Crystal record: NaGeVO5 (C2/c)

The starting structure is that of NaGeTaO5 (C2/c), with Ta replaced by V.

VASP relaxed the atoms and the lattice in PBE+U, with PBE PAW potentials (O, Na_pv, V_pv, Ge_d), a 520 eV cutoff, Gaussian smearing of 0.05 eV, U = 3.25 eV on V d and 5×5×4 k-points along the computed cell's own vectors. r2SCAN was run once at that geometry, with no U, from the same starting spins. The spins are collinear and spin–orbit coupling is left out, so no moment has an orbital part. An atom's moment is the part within a sphere round it, so the atoms' moments needn't add up to the cell's.

Computing times, on virtual CPUs of a shared server
Method | k-points | Work | Runs | Total CPU time
PBE+U (VASP) | 5×5×4 | 1 cell of 16 atoms, relaxed | 3 | 55 min
r2SCAN (VASP) | 5×5×4 | 1 cell of 16 atoms, fixed geometry | 1 | 50 min
A total includes any relaxation, mostly from another method's geometry, and further runs for band edges, spin states, other properties or references, whose cells and meshes can differ.

A machine-learned potential finds that the relaxed structure, once disturbed, distorts and gains about 27 meV per atom or more. The PBE+U formation energy is against the pure elements, each relaxed by the same method but with no U on V. It includes the fitted corrections of Wang et al. (2021) that the Materials Project uses: −0.687 eV for each O and −1.700 eV for each V. In a test on known compounds, such values lay typically 0.05 eV per atom from measured enthalpies, and over 0.18 in one case of ten. It doesn't show whether the crystal is stable against other compounds.

The crystal is monoclinic (C2/c). Its 16-atom cell in JSON:
{"lattice_angstrom": [[3.3654, -4.4247, 0.0185], [3.3654, 4.4247, 0.0185], [-3.0518, 0.0, 6.4842]], "species": ["O", "O", "O", "O", "O", "O", "O", "O", "O", "O", "Na", "Na", "V", "V", "Ge", "Ge"], "fractional": [[0.9471, 0.0529, 0.75], [0.0529, 0.9471, 0.25], [0.6997, 0.1046, 0.3999], [0.8954, 0.3003, 0.1001], [0.3003, 0.8954, 0.6001], [0.1046, 0.6997, 0.8999], [0.236, 0.3574, 0.5863], [0.6426, 0.764, 0.9137], [0.764, 0.6426, 0.4137], [0.3574, 0.236, 0.0863], [0.324, 0.676, 0.25], [0.676, 0.324, 0.75], [0.0, 0.0, 0.5], [0.0, 0.0, 0.0], [0.313, 0.687, 0.75], [0.687, 0.313, 0.25]]}

Spin moments in μB, in the same order of atoms:
PBE+U: 0.00 0.00 0.00 0.00 0.00 0.00 0.00 0.00 0.00 0.00 0.00 0.00 0.00 0.00 0.00 0.00
r2SCAN: 0.00 0.00 0.00 0.00 0.00 0.00 0.00 0.00 0.00 0.00 0.00 0.00 0.00 0.00 0.00 0.00

Net spin moment of the 16-atom cell: PBE+U gives 0.00 μB, r2SCAN gives 0.00 μB
Formation energy: PBE+U gives −2.205 eV/atom
Volume: PBE+U gives 12.10 Å³ per atom

In PBE+U the state given has no atom with a moment of 0.1 μB or more, and a gap at the computed k-points. Its spins started with sizes of 3 μB on V. The crystal was first relaxed from a start with parallel spins, and one other pattern of signs was then tried at that geometry. That ended with much the same moments as the first. An order that wasn't tried may lie lower. The relaxation kept the symmetry of the atoms and their starting spins. Any distortions of under 0.02 Å were then averaged out.